Fe3Pd5 (Cmmm)

The starting structure is a calculated one, made by putting other elements into a structure from the Materials Project or the Crystallography Open Database and relaxing it with the learned potential PET-OMat.

Method
The geometry is from PBEsol (VASP, 450 eV cutoff) under symmetry constraints. Values from the machine-learned potential PET-OMat-S follow a separate relaxation.

Computing times, on virtual CPUs of a shared Intel Xeon server
Method | k-points | One run
PBEsol (VASP) | 7×7×10 | not given
LAK (VASP) | 7×7×10 | not given
RPA@PBEsol (VASP) | n/a | not given
PET-OMat-S | n/a | under 1 s on 1 CPU
PBEsol+DMFT (w2dynamics) | 10×6×6 | 14 min on 16 CPUs
One run is the wall time to compute the 8-atom cell from scratch, at fixed geometry with those k-points, plus any analysis of its bands, orbitals and charges, which differs between methods. The RPA's time for a cell covers about twenty starts of its program, on the primitive cell and several k-meshes, which count as one run. DMFT's k-points and times are for primitive cells, which can have fewer atoms, and one run covers its bands and all the iterations of its loop.

The anisotropy is the energy with the spins across an axis, as a mean over such directions, less that with them along it. Here that axis is the orthorhombic axis of 7.64 Å. It is the spin-orbit part alone, with no dipolar or shape energy, for a perfectly ordered crystal at 0 K, from the magnetic force theorem on a finer k-mesh than the one listed (in the first method, 12×12×17). In tests on 17 metals, PBEsol gave the measured sign for 16, but came within a factor of two for only 10. Bulk Fe3Pd5 was computed with parallel spins. At its relaxed geometry under PBEsol, the lower of two antiparallel starts ends about 40 meV per magnetic atom higher, and no other order was tried.

Structure
The crystal is orthorhombic (Cmmm). Its primitive cell in extended XYZ format, in Å:
8
Lattice="3.7651 -3.8214 0 3.7651 3.8214 0 0 0 3.7777" pbc="T T T"
Fe 0 0 0
Fe 3.765 -1.916 1.889
Fe 3.765 1.916 1.889
Pd 3.765 0 0
Pd 1.883 1.911 0
Pd 1.883 -1.911 0
Pd 1.793 0 1.889
Pd 5.738 0 1.889

Properties
Property | Method and value
Formation energy (eV/atom) | PBEsol gives −0.053, PET-OMat-S gives −0.082
Spin moment per atom (μB) | PBEsol gives 1.34
Volume per atom (Å³) | PBEsol gives 13.59, PET-OMat-S gives 13.46
Magnetocrystalline anisotropy (positive for an easy axis), in meV/atom | PBEsol gives 0.026

It has no band gap in PBEsol, and the states at the Fermi level are mainly Fe d and Pd d. Dynamical mean-field theory (PBEsol+DMFT in w2dynamics; U = 6.6 eV and J = 0.82 eV on Fe d; U = 5.1 eV and J = 0.7 eV on Pd d) describes the paramagnet at 600 K. Such results depend on U and J. The paramagnet is a bad metal, in which d electrons of Fe scatter too strongly to form quasiparticles, so it has no mass enhancement. It has unscreened d moments of up to 2.9 μB.

Stability
At 0 K, PET-OMat-S finds no imaginary vibration in a supercell of 64 atoms. The RPA's numerical error is about 5 meV per atom in a crystal with a clear gap and 15 in one without (40 in a magnetic metal), or at times three times that, so it doesn't resolve smaller differences. Its formation energies count from magnetic elements whose own energies can be 0.1 to 0.2 eV per atom off. In RPA@PBEsol (VASP), at the PBEsol geometry and so with some strain energy, this crystal's formation energy from the elements is −0.194 eV/atom.